CdSiCSe (R3m)

This crystal was modelled from CdGeCSe (R3m; itself made from InSb by substitution) by replacing Ge by Si.

How was it computed?
The geometry is from PBEsol (VASP, 520 eV cutoff) under symmetry constraints. Values from the machine-learned potential PET-MAD-S 1.6 follow a separate relaxation.

Computing times, on virtual CPUs of a shared server
Method | k-points | One run
PBEsol (VASP) | 12×12×12 | 2.3 min on 1 CPU
PET-MAD-S 1.6 | n/a | under 1 s on 1 CPU
One run is the wall time to compute the 4-atom cell from scratch, at fixed geometry with those k-points, plus any analysis of its bands, orbitals and charges, which differs between methods.

The cell's proportions changed by 47% as it relaxed. The density of states is a broadened average over interpolated bands, and can be 20% or more from the value at the Fermi level itself. The formation energy's elemental references include diamond-cubic C. The Fermi velocity is from interpolated bands, which at times puts it 10 to 20% too low.

Where are the atoms?
Trigonal, R3m (No. 160, hexagonal axes), with a = 3.042 Å, c = 26.391 Å
C 3a (0, 0, 0.6367)
Si 3a (0, 0, 0.9869)
Se 3a (0, 0, 0.0804)
Cd 3a (0, 0, 0.5460)

What is known of its stability?
At 0 K, PET-MAD-S 1.6 finds it unstable, with imaginary vibration in a supercell of 64 atoms (down to 174i cm⁻¹). In PBEsol it is unstable against its elements.

What does the calculation predict?
Property | PBEsol | PET-MAD-S 1.6
Formation energy (eV/atom) | 0.153 | 0.105
Volume per atom (Å³) | 17.63 | 17.78
Bulk modulus (GPa) | n/a | 78
Density of states at E_F (states/eV per atom) | 0.51 | n/a
Mean Fermi velocity (10⁵ m/s) | 4.7 | n/a

It has no band gap in PBEsol.